Relaxed structures: CdGe2I6

In CdGe2I6, one Ge atom in 8 was replaced by In or Sb. All runs used one cell of 36 atoms, in which the atoms and the lattice relaxed.

In substituting for Ge in CdGe2I6 (P-3m1), 1 in 8, spin-polarized, relaxed in rev-vdW-DF2 (VASP):
{"group": "P3m1", "cell": {"a": 8.516, "c": 20.731}, "sites": [["Cd", "1c", "2/3", "1/3", 0.3342], ["Cd", "3d", 0.1666, 0.3332, 0.3337], ["Ge", "1b", "1/3", "2/3", 0.6656], ["Ge", "3d", 0.3329, 0.1664, 0.6659], ["Ge", "3d", 0.5, 0, 0.0004], ["I", "1a", 0, 0, 0.2495], ["I", "1a", 0, 0, 0.7513], ["I", "1b", "1/3", "2/3", 0.4176], ["I", "1b", "1/3", "2/3", 0.9152], ["I", "1c", "2/3", "1/3", 0.0855], ["I", "1c", "2/3", "1/3", 0.5813], ["I", "3d", 0.0009, 0.5004, 0.7506], ["I", "3d", 0.1664, 0.3327, 0.5809], ["I", "3d", 0.1726, 0.3451, 0.0876], ["I", "3d", 0.3328, 0.1664, 0.4178], ["I", "3d", 0.3454, 0.1727, 0.913], ["I", "3d", 0.5003, 0.0005, 0.2501], ["In", "1a", 0, 0, 0.0003]]}

Sb substituting for Ge in CdGe2I6 (P-3m1), 1 in 8, spin-polarized, relaxed in rev-vdW-DF2 (VASP):
{"group": "P3m1", "cell": {"a": 8.556, "c": 20.635}, "sites": [["Cd", "1c", "2/3", "1/3", 0.3343], ["Cd", "3d", 0.1666, 0.3332, 0.3338], ["Ge", "1b", "1/3", "2/3", 0.6658], ["Ge", "3d", 0.0002, 0.5001, 0.0006], ["Ge", "3d", 0.3327, 0.1664, 0.6656], ["I", "1a", 0, 0, 0.2492], ["I", "1a", 0, 0, 0.7513], ["I", "1b", "1/3", "2/3", 0.4177], ["I", "1b", "1/3", "2/3", 0.9155], ["I", "1c", "2/3", "1/3", 0.0853], ["I", "1c", "2/3", "1/3", 0.5812], ["I", "3d", 0.0005, 0.5002, 0.2498], ["I", "3d", 0.0011, 0.5006, 0.7507], ["I", "3d", 0.1662, 0.3323, 0.5811], ["I", "3d", 0.1731, 0.3462, 0.087], ["I", "3d", 0.3317, 0.1658, 0.4178], ["I", "3d", 0.3464, 0.1732, 0.9135], ["Sb", "1a", 0, 0, 0.9999]]}
